Trigonal Hf2IrNi3 from first principles

This crystal was built from Sc2IrNi3 (R-3m) by replacing Sc by Hf.

r2SCAN: meta-GGA DFT (our DFT code), gave the structure
PBEsol: plane-wave DFT (our DFT code), relaxed for itself

Computing times, on virtual CPUs of a shared AMD EPYC server
Method | k-points | One run
r2SCAN (our DFT code) | 9×9×9 | 65 s on 1 CPU
PBEsol (our DFT code) | 9×9×9 | 37 s on 1 CPU
rSCAN (GPAW) | 9×9×9 | not given
HISS (our DFT code) | 7×7×7 | 76 s on 4 CPUs
HSE06 (our DFT code) | 7×7×7 | 73 s on 4 CPUs
PBEsol+DMFT (w2dynamics) | 12×12×12 | not given
One run is the wall time to compute the 6-atom cell from scratch, at fixed geometry with those k-points, plus any analysis of its bands, orbitals and charges, which differs between methods. DMFT's k-points and times are for primitive cells, which can have fewer atoms, and one run covers its bands and all the iterations of its loop.

In a related crystal, the Drude plasma energy (mean over directions) still moved with a finer grid through the Fermi surface. The properties listed below are for a state with no moment on Ni. The plasma energy is the unscreened one, from the bands' slopes on the Fermi surface, which was sampled on a fine grid of its own, and not on the k-mesh. It is not the plasmon's energy, which is shifted by transitions between bands. Among metals that have been measured, Drude fits to optical data mostly come within 10% of such values for simple and noble metals. They are up to about 40% lower for transition metals and their compounds, and lower still for strongly correlated ones. The mean over directions is a root mean square. Spin-orbit coupling can matter with Hf and Ir: in tests on metals with 5d elements, it lowered the plasma energy by 5% typically and 17% at most. The resistivity is only the part that phonons cause in a perfect, ordered crystal, by the Boltzmann equation with harmonic phonons and no thermal expansion. In tests, half of 74 compounds measured 1.1 to 2 times r2SCAN's value, or 1.2 to 2.1 times PBEsol's, in part from their defects. A quarter measured more, carbides often several times as much, and a few about a third less than was computed. Spin-orbit coupling is left out, and can matter with Hf or Ir: in tests with Ta, W, Re, Ir and Pt, leaving it out put the resistivity 4 to 36% low. With a mean free path under about 3 nm a real metal's resistivity begins to saturate. That is left out, and may be why PBEsol puts titanium's and vanadium's about 25% high. The mean over directions is the inverse of the mean conductivity, and is near a polycrystal's value.

{"space_group": "R-3m (No. 166, hexagonal axes)", "abc_angstrom": [4.846, 4.846, 12.618], "angles": [90, 90, 120], "sites": [["Hf", "6c", 0, 0, 0.3796], ["Ni", "9d", 0, 0.5, 0.5], ["Ir", "3a", 0, 0, 0]]}

At 0 K, PBEsol finds no imaginary vibration in a supercell of 162 atoms.

Property | r2SCAN | PBEsol
Formation energy (eV/atom) | −0.604 | −0.612
Volume per atom (Å³) | 14.26 | 14.06
Resistivity from phonons at 300 K (mean over directions), in μΩ cm | n/a | 60.9
Drude plasma energy (mean over directions), in eV | 3.62 | 3.51

It has no band gap in r2SCAN, and the states at the Fermi level are mainly Ni d and Hf d. It has none in HISS or HSE06 either. Dynamical mean-field theory (PBEsol+DMFT in w2dynamics; U = 8.5 eV and J = 0.93 eV on Ni d) describes the paramagnet at 600 K. Such results depend on U and J. The paramagnet is a Fermi liquid. It has a mass enhancement of 1.2 and no large unscreened d moment.